Computed properties of Mg3Zn3P4 (P-43m)

The starting structure is that of Zn3P2 (Pn-3m), with half of the Zn replaced by Mg in one ordered arrangement.

Structure relaxed by PBE in the program VASP. Also run on that structure: the hybrid HSE06+D3(BJ) (VASP) and revPBE (GPAW). Relaxed separately: the machine-learned potential PET-OMat-S.

Computing times, on virtual CPUs of a shared server
Method | k-points | One run
PBE (VASP) | 5×5×5 | not given
revPBE (GPAW) | 5×5×5 | 1.8 min on 2 CPUs
HSE06+D3(BJ) (VASP) | 3×3×3 | not given
PET-OMat-S | n/a | under 1 s on 1 CPU
One run is the wall time to compute the 10-atom cell from scratch, at fixed geometry with those k-points, plus any analysis of its bands, orbitals and charges, which differs between methods.

A machine-learned potential finds that this structure, once disturbed, distorts and gains at least 87 meV per atom. The formation energy's elemental references include orthorhombic P.

The crystal is cubic, P-43m (No. 215), with a = 5.841 Å. Its sites are Mg 3d (0, 0, 1/2); P 4e (0.260, 0.260, 0.260); Zn 3c (0, 1/2, 1/2).

Band gap (eV): PBE gives 0.74, HSE06+D3(BJ) gives 1.49, revPBE gives 0.83
Formation energy (eV/atom): PBE gives −0.278, PET-OMat-S gives −0.282
Volume per atom (Å³): PBE gives 19.93, PET-OMat-S gives 20.03
Harmonic-mean electron mass (m_e): PBE gives 0.329
Harmonic-mean hole mass (m_e): PBE gives 0.24

In PBE the gap is direct; the valence edge is mainly P p; the conduction edge is mainly Zn s and Mg s.

At 0 K, PET-OMat-S finds a vibration that is very soft or unstable.